Relaxed structures: Zr2TiSnS8

Biaxial strain was applied to Zr2TiSnS8 in the (100) plane. Positive strain is tensile. Indices refer to the conventional cell of the ordered crystal (C2/m). The atoms and the rest of the lattice relaxed, so that the only stress is the imposed one.

Zr2TiSnS8 (C2/m), relaxed in LDA (CP2K):
{"group": "C2/m", "cell": {"a": 11.976, "b": 7.154, "c": 7.053, "beta": 123.15}, "sites": [["S", "4i", 0.241, 0.5, 0.7432], ["S", "4i", 0.243, 0, 0.7474], ["S", "8j", 0.0022, 0.2561, 0.7385], ["Sn", "2b", 0, 0.5, 0], ["Ti", "2d", 0, 0.5, 0.5], ["Zr", "4f", 0.25, 0.25, 0.5]]}

Zr2TiSnS8 (C2/m), +0.8% biaxial strain in the (100) plane, relaxed in PBE (Quantum ESPRESSO):
{"group": "C2/m", "cell": {"a": 12.387, "b": 7.463, "c": 7.344, "beta": 123.62}, "sites": [["S", "4i", 0.2394, 0.5, 0.7317], ["S", "4i", 0.2477, 0, 0.7427], ["S", "8j", 0.0005, 0.2655, 0.2643], ["Sn", "2b", 0, 0.5, 0], ["Ti", "2d", 0, 0.5, 0.5], ["Zr", "4f", 0.25, 0.25, 0.5]]}

Zr2TiSnS8 (C2/m), +0.8% biaxial strain in the (100) plane, relaxed in LDA (CP2K):
{"group": "C2/m", "cell": {"a": 11.952, "b": 7.21, "c": 7.107, "beta": 123.61}, "sites": [["S", "4i", 0.2419, 0, 0.7435], ["S", "4i", 0.2427, 0.5, 0.742], ["S", "8j", 0.0037, 0.2588, 0.7397], ["Sn", "2b", 0, 0.5, 0], ["Ti", "2d", 0, 0.5, 0.5], ["Zr", "4f", 0.25, 0.25, 0.5]]}

Zr2TiSnS8 (C2/m), +1.6% biaxial strain in the (100) plane, relaxed in PBE (Quantum ESPRESSO):
{"group": "C2/m", "cell": {"a": 12.359, "b": 7.522, "c": 7.402, "beta": 124.08}, "sites": [["S", "4i", 0.2411, 0.5, 0.7304], ["S", "4i", 0.2466, 0, 0.7392], ["S", "8j", 0.0009, 0.2681, 0.7367], ["Sn", "2b", 0, 0.5, 0], ["Ti", "2d", 0, 0.5, 0.5], ["Zr", "4f", 0.25, 0.25, 0.5]]}

Zr2TiSnS8 (C2/m), +1.6% biaxial strain in the (100) plane, relaxed in LDA (CP2K):
{"group": "C2/m", "cell": {"a": 11.923, "b": 7.267, "c": 7.164, "beta": 124.09}, "sites": [["S", "4i", 0.2408, 0, 0.7398], ["S", "4i", 0.2446, 0.5, 0.7408], ["S", "8j", 0.0053, 0.2614, 0.7408], ["Sn", "2b", 0, 0.5, 0], ["Ti", "2d", 0, 0.5, 0.5], ["Zr", "4f", 0.25, 0.25, 0.5]]}

Zr2TiSnS8 (C2/m), +2.4% biaxial strain in the (100) plane, relaxed in PBE (Quantum ESPRESSO):
{"group": "C2/m", "cell": {"a": 12.329, "b": 7.582, "c": 7.461, "beta": 124.53}, "sites": [["S", "4i", 0.2428, 0.5, 0.7291], ["S", "4i", 0.2456, 0, 0.7358], ["S", "8j", 0.0023, 0.2706, 0.7377], ["Sn", "2b", 0, 0.5, 0], ["Ti", "2d", 0, 0.5, 0.5], ["Zr", "4f", 0.25, 0.25, 0.5]]}

Zr2TiSnS8 (C2/m), +2.4% biaxial strain in the (100) plane, relaxed in LDA (CP2K):
{"group": "C2/m", "cell": {"a": 11.893, "b": 7.325, "c": 7.22, "beta": 124.57}, "sites": [["S", "4i", 0.2395, 0, 0.7358], ["S", "4i", 0.2466, 0.5, 0.7396], ["S", "8j", 0.007, 0.2641, 0.742], ["Sn", "2b", 0, 0.5, 0], ["Ti", "2d", 0, 0.5, 0.5], ["Zr", "4f", 0.25, 0.25, 0.5]]}

Zr2TiSnS8 (C2/m), +2.4% biaxial strain in the (100) plane, other dimensions held, relaxed in PBE (Quantum ESPRESSO):
{"group": "C2/m", "cell": {"a": 12.507, "b": 7.582, "c": 7.461, "beta": 123.79}, "sites": [["S", "4i", 0.2385, 0.5, 0.7257], ["S", "4i", 0.249, 0, 0.7389], ["S", "8j", 0.0018, 0.2703, 0.2661], ["Sn", "2b", 0, 0.5, 0], ["Ti", "2d", 0, 0.5, 0.5], ["Zr", "4f", 0.25, 0.25, 0.5]]}

Zr2TiSnS8 (C2/m), +2.4% biaxial strain in the (100) plane, other dimensions held, relaxed in LDA (CP2K):
{"group": "C2/m", "cell": {"a": 12.061, "b": 7.325, "c": 7.22, "beta": 123.77}, "sites": [["S", "4i", 0.2419, 0.5, 0.7359], ["S", "4i", 0.2432, 0, 0.7397], ["S", "8j", 0.0026, 0.2636, 0.7378], ["Sn", "2b", 0, 0.5, 0], ["Ti", "2d", 0, 0.5, 0.5], ["Zr", "4f", 0.25, 0.25, 0.5]]}
